Relaxed structures: PtGe2

In PtGe2, every Ge atom was replaced by Al or Si. Each began in the structure of PtGe2, and the atoms and the lattice relaxed within its symmetry.

PtGe2 (Pnnm), relaxed in r2SCAN (our DFT code):
{"group": "Pnnm", "cell": {"a": 5.768, "b": 6.231, "c": 2.954}, "sites": [["Ge", "4g", 0.1676, 0.3729, 0], ["Pt", "2a", 0, 0, 0]]}

PtGe2 (Pnnm), relaxed in r2SCAN-L (VASP):
{"group": "Pnnm", "cell": {"a": 5.793, "b": 6.287, "c": 2.984}, "sites": [["Ge", "4g", 0.1677, 0.3721, 0], ["Pt", "2a", 0, 0, 0]]}

PtGe2 (Pnnm), relaxed in TPSS (VASP):
{"group": "Pnnm", "cell": {"a": 5.82, "b": 6.279, "c": 2.931}, "sites": [["Ge", "4g", 0.166, 0.3702, 0], ["Pt", "2a", 0, 0, 0]]}

PtGe2 (Pnnm), relaxed in HSE06 (our DFT code):
{"group": "Pnnm", "cell": {"a": 5.789, "b": 6.221, "c": 2.919}, "sites": [["Ge", "4g", 0.1668, 0.3723, 0], ["Pt", "2a", 0, 0, 0]]}

PtGe2 (Pnnm), relaxed in rev-vdW-DF2 (CP2K):
{"group": "Pnnm", "cell": {"a": 5.821, "b": 6.302, "c": 3.023}, "sites": [["Ge", "4g", 0.1691, 0.3708, 0], ["Pt", "2a", 0, 0, 0]]}

PtSi2 (Pnnm), relaxed in r2SCAN (our DFT code):
{"group": "Pnnm", "cell": {"a": 5.623, "b": 6.048, "c": 2.82}, "sites": [["Pt", "2a", 0, 0, 0], ["Si", "4g", 0.163, 0.3774, 0]]}

PtSi2 (Pnnm), relaxed in PBEsol (our DFT code):
{"group": "Pnnm", "cell": {"a": 5.626, "b": 6.02, "c": 2.791}, "sites": [["Pt", "2a", 0, 0, 0], ["Si", "4g", 0.1624, 0.3763, 0]]}

PtSi2 (Pnnm), relaxed in r2SCAN-L (VASP):
{"group": "Pnnm", "cell": {"a": 5.616, "b": 6.073, "c": 2.848}, "sites": [["Pt", "2a", 0, 0, 0], ["Si", "4g", 0.1621, 0.3775, 0]]}

PtSi2 (Pnnm), relaxed in TPSS (VASP):
{"group": "Pnnm", "cell": {"a": 5.643, "b": 6.05, "c": 2.799}, "sites": [["Pt", "2a", 0, 0, 0], ["Si", "4g", 0.1611, 0.3766, 0]]}

PtSi2 (Pnnm), relaxed in HSE06 (our DFT code):
{"group": "Pnnm", "cell": {"a": 5.631, "b": 6.024, "c": 2.785}, "sites": [["Pt", "2a", 0, 0, 0], ["Si", "4g", 0.1623, 0.3773, 0]]}

PtSi2 (Pnnm), relaxed in rev-vdW-DF2 (CP2K):
{"group": "Pnnm", "cell": {"a": 5.632, "b": 6.071, "c": 2.85}, "sites": [["Pt", "2a", 0, 0, 0], ["Si", "4g", 0.1621, 0.3759, 0]]}

PtSi2 (Pnnm), held on the lattice of PtGe2, relaxed in r2SCAN (our DFT code):
{"group": "Pnnm", "cell": {"a": 5.767, "b": 6.231, "c": 2.954}, "sites": [["Pt", "2a", 0, 0, 0], ["Si", "4g", 0.1677, 0.3788, 0]]}

PtSi2 (Pnnm), held on the lattice of PtGe2, relaxed in PBEsol (our DFT code):
{"group": "Pnnm", "cell": {"a": 5.769, "b": 6.222, "c": 2.914}, "sites": [["Pt", "2a", 0, 0, 0], ["Si", "4g", 0.1664, 0.3767, 0]]}

PtSi2 (Pnnm), held on the lattice of PtGe2, relaxed in TPSS (VASP):
{"group": "Pnnm", "cell": {"a": 5.82, "b": 6.28, "c": 2.931}, "sites": [["Pt", "2a", 0, 0, 0], ["Si", "4g", 0.1652, 0.3775, 0]]}

PtSi2 (Pnnm), held on the lattice of PtGe2, relaxed in HSE06 (our DFT code):
{"group": "Pnnm", "cell": {"a": 5.789, "b": 6.221, "c": 2.92}, "sites": [["Pt", "2a", 0, 0, 0], ["Si", "4g", 0.1669, 0.3783, 0]]}

PtSi2 (Pnnm), held on the lattice of PtGe2, relaxed in rev-vdW-DF2 (CP2K):
{"group": "Pnnm", "cell": {"a": 5.821, "b": 6.302, "c": 3.024}, "sites": [["Pt", "2a", 0, 0, 0], ["Si", "4g", 0.1686, 0.3774, 0]]}
